Computed properties of LiGaSTe (P3m1)

The starting structure is that of MnTe (P6_3/mmc), with half of the Te replaced by S and Mn replaced by equal parts of Li and Ga in one ordered arrangement.

Method
Quantum ESPRESSO relaxed the cell in PBE, with PseudoDojo 0.4.1 norm-conserving PBE pseudopotentials, cutoffs of 80 Ry for the orbitals and 320 Ry for the density, and Gaussian smearing of 0.1 eV. A copy was also relaxed with the machine-learned potential SevenNet-l3i5.

Computing times, on virtual CPUs of a shared server
Method | k-points | One run
PBE (Quantum ESPRESSO) | 10×10×5 | 2.7 min on 2 CPUs
r2SCAN (VASP) | 10×10×5 | not given
SevenNet-l3i5 | n/a | under 1 s on 1 CPU
One run is the wall time to compute the 4-atom cell from scratch, at fixed geometry with those k-points, plus any analysis of its bands, orbitals and charges, which differs between methods.

A machine-learned potential finds that this structure, once disturbed, distorts and gains at least 188 meV per atom. The density of states is a broadened average over interpolated bands, and can be 20% or more from the value at the Fermi level itself. The formation energy's elemental references include the S8 molecule. The Fermi velocity is from interpolated bands, which at times puts it 10 to 20% too low.

Structure
data_LiGaSTe
_symmetry_space_group_name_H-M 'P3m1'
_symmetry_Int_Tables_number 156
_cell_length_a 3.792
_cell_length_b 3.792
_cell_length_c 6.736
_cell_angle_alpha 90
_cell_angle_beta 90
_cell_angle_gamma 120
loop_
_atom_site_label
_atom_site_fract_x
_atom_site_fract_y
_atom_site_fract_z
Li1 0 0 0.0447
S1 0.3333 0.6667 0.2594
Ga1 0 0 0.4716
Te1 0.6667 0.3333 0.7243

Properties
Property | PBE | SevenNet-l3i5
Formation energy (eV/atom) | −0.582 | −0.611
Volume per atom (Å³) | 20.97 | 21.06
Density of states at E_F (states/eV per atom) | 0.24 | n/a
Mean Fermi velocity (10⁵ m/s) | 4.8 | n/a

It has no band gap in PBE, and the states at the Fermi level are mainly Te p and Ga s.

Stability
At 0 K, SevenNet-l3i5 finds it unstable, with imaginary vibration at the zone centre (down to 57i cm⁻¹).